Relaxed structures: Fe3Si

In Fe3Si, one Fe atom in 24 (next to 8 Fe) was replaced by Cd, Au or Bi. All runs used one cell of 32 atoms, in which the atoms and the lattice relaxed.

Cd substituting for Fe (next to 8 Fe) in Fe3Si (Fm-3m), 1 in 24, spin-polarized, relaxed in r2SCAN:
{"group": "Fm-3m", "cell": {"a": 11.352}, "sites": [["Cd", "4a", 0, 0, 0], ["Fe", "4b", 0, 0, 0.5], ["Fe", "24d", 0, 0.25, 0.25], ["Fe", "32f", 0.1261, 0.1261, 0.3739], ["Fe", "32f", 0.1271, 0.1271, 0.1271], ["Si", "8c", 0.25, 0.25, 0.25], ["Si", "24e", 0, 0, 0.2573]]}

Cd substituting for Fe (next to 8 Fe) in Fe3Si (Fm-3m), 1 in 24, spin-polarized, relaxed in PBEsol:
{"group": "Fm-3m", "cell": {"a": 11.126}, "sites": [["Cd", "4a", 0, 0, 0], ["Fe", "4b", 0, 0, 0.5], ["Fe", "24d", 0, 0.25, 0.25], ["Fe", "32f", 0.1248, 0.1248, 0.3752], ["Fe", "32f", 0.1293, 0.1293, 0.1293], ["Si", "8c", 0.25, 0.25, 0.25], ["Si", "24e", 0, 0, 0.2536]]}

Cd substituting for Fe (next to 8 Fe) in Fe3Si (Fm-3m), 1 in 24, spin-polarized, relaxed in r2SCAN+rVV10:
{"group": "Fm-3m", "cell": {"a": 11.312}, "sites": [["Cd", "4a", 0, 0, 0], ["Fe", "4b", 0, 0, 0.5], ["Fe", "24d", 0, 0.25, 0.25], ["Fe", "32f", 0.126, 0.126, 0.374], ["Fe", "32f", 0.127, 0.127, 0.127], ["Si", "8c", 0.25, 0.25, 0.25], ["Si", "24e", 0, 0, 0.257]]}

Au substituting for Fe (next to 8 Fe) in Fe3Si (Fm-3m), 1 in 24, spin-polarized, relaxed in r2SCAN:
{"group": "Fm-3m", "cell": {"a": 11.34}, "sites": [["Au", "4a", 0, 0, 0], ["Fe", "4b", 0, 0, 0.5], ["Fe", "24d", 0, 0.25, 0.25], ["Fe", "32f", 0.1257, 0.1257, 0.3743], ["Fe", "32f", 0.1275, 0.1275, 0.1275], ["Si", "8c", 0.25, 0.25, 0.25], ["Si", "24e", 0, 0, 0.256]]}

Au substituting for Fe (next to 8 Fe) in Fe3Si (Fm-3m), 1 in 24, spin-polarized, relaxed in PBEsol:
{"group": "Fm-3m", "cell": {"a": 11.145}, "sites": [["Au", "4a", 0, 0, 0], ["Fe", "4b", 0, 0, 0.5], ["Fe", "24d", 0, 0.25, 0.25], ["Fe", "32f", 0.1249, 0.1249, 0.3751], ["Fe", "32f", 0.1278, 0.1278, 0.1278], ["Si", "8c", 0.25, 0.25, 0.25], ["Si", "24e", 0, 0, 0.2548]]}

Au substituting for Fe (next to 8 Fe) in Fe3Si (Fm-3m), 1 in 24, spin-polarized, relaxed in r2SCAN+rVV10:
{"group": "Fm-3m", "cell": {"a": 11.306}, "sites": [["Au", "4a", 0, 0, 0], ["Fe", "4b", 0, 0, 0.5], ["Fe", "24d", 0, 0.25, 0.25], ["Fe", "32f", 0.1257, 0.1257, 0.3743], ["Fe", "32f", 0.1275, 0.1275, 0.1275], ["Si", "8c", 0.25, 0.25, 0.25], ["Si", "24e", 0, 0, 0.2557]]}

Bi substituting for Fe (next to 8 Fe) in Fe3Si (Fm-3m), 1 in 24, spin-polarized, relaxed in r2SCAN:
{"group": "Fm-3m", "cell": {"a": 11.426}, "sites": [["Bi", "4a", 0, 0, 0], ["Fe", "4b", 0, 0, 0.5], ["Fe", "24d", 0, 0.25, 0.25], ["Fe", "32f", 0.1266, 0.1266, 0.3734], ["Fe", "32f", 0.1275, 0.1275, 0.1275], ["Si", "8c", 0.25, 0.25, 0.25], ["Si", "24e", 0, 0, 0.2644]]}

Bi substituting for Fe (next to 8 Fe) in Fe3Si (Fm-3m), 1 in 24, spin-polarized, relaxed in PBEsol:
{"group": "Fm-3m", "cell": {"a": 11.173}, "sites": [["Bi", "4a", 0, 0, 0], ["Fe", "4b", 0, 0, 0.5], ["Fe", "24d", 0, 0.25, 0.25], ["Fe", "32f", 0.1254, 0.1254, 0.3746], ["Fe", "32f", 0.129, 0.129, 0.129], ["Si", "8c", 0.25, 0.25, 0.25], ["Si", "24e", 0, 0, 0.2596]]}

Bi substituting for Fe (next to 8 Fe) in Fe3Si (Fm-3m), 1 in 24, spin-polarized, relaxed in r2SCAN+rVV10:
{"group": "Fm-3m", "cell": {"a": 11.385}, "sites": [["Bi", "4a", 0, 0, 0], ["Fe", "4b", 0, 0, 0.5], ["Fe", "24d", 0, 0.25, 0.25], ["Fe", "32f", 0.1265, 0.1265, 0.3735], ["Fe", "32f", 0.1275, 0.1275, 0.1275], ["Si", "8c", 0.25, 0.25, 0.25], ["Si", "24e", 0, 0, 0.2638]]}
